Computed properties of Ba3Hf3As2P4 (P-1)

Ba3Hf3As2P4 was modelled from BaHfAs2 (R-3m) by replacing 66.7% of the As by P in an ordered pattern.

How was it computed?
r2SCAN: meta-GGA DFT (our DFT code), gave the structure
HSE06: hybrid DFT (our DFT code), relaxed for itself
PBEsol: plane-wave DFT (our DFT code), relaxed for itself

Computing times, on virtual CPUs of a shared AMD EPYC server
Method | k-points | One run
r2SCAN (our DFT code) | 5×5×4 | 3.1 min on 1 CPU
PBEsol (our DFT code) | 5×5×4 | 2.1 min on 1 CPU
MS0 (VASP) | 5×5×4 | not given
r2SCAN+rVV10 (our DFT code) | 5×5×4 | 75 s on 2 CPUs
HISS (our DFT code) | 5×5×4 | 2 min on 12 CPUs
HSE06 (our DFT code) | 5×5×4 | 1.7 min on 8 CPUs
One run is the wall time to compute the 12-atom cell from scratch, at fixed geometry with those k-points, plus any analysis of its bands, orbitals and charges, which differs between methods.

The formation energy's elemental references include orthorhombic P. HSE06 tends to make a metal's bands too wide and its moments too large, so a GGA is often nearer to measurement. The density of states is a broadened average over interpolated bands, and can be 20% or more from the value at the Fermi level itself. The k-mesh alone can make changes of about 3% in the density of states, so its trend here is hardly resolved.

Where are the atoms?
The crystal is triclinic (P-1). Its primitive cell in POSCAR format:
Ba3Hf3As2P4
1.0
-6.005 -3.4707 0.001
6.0026 -3.4666 -0.0016
2.0001 1.1576 7.2728
As P Ba Hf
2 4 3 3
Direct
0.2322 0.9971 0.7
0.1011 0.6695 0.3
0.5632 0.6665 0.6928
0.8995 0.336 0.6928
0.4338 0.3307 0.3072
0.7702 0.0002 0.3072
0.996 0.004 0.9999
0.3374 0.6627 0.0001
0.6667 0.3333 0
0.8203 0.66 0.5001
0.1667 0.3333 0.5
0.513 0.0066 0.4999

What does the calculation predict?
Method | Formation energy (eV/atom) | Volume per atom (Å³) | Bulk modulus (GPa) | Density of states within 0.4 eV of E_F (states/eV per atom)
r2SCAN | −1.307 | 25.24 | 74 | 0.15
HSE06 | −1.259 | 25.17 | n/a | 0.10
PBEsol | −1.135 | 24.19 | 75 | 0.22

It has no band gap in r2SCAN, and the states at the Fermi level are mainly P p, Hf d and As p. It has none in HISS or HSE06 either.

What is known of its stability?
At 0 K, PBEsol finds no imaginary vibration at the zone centre.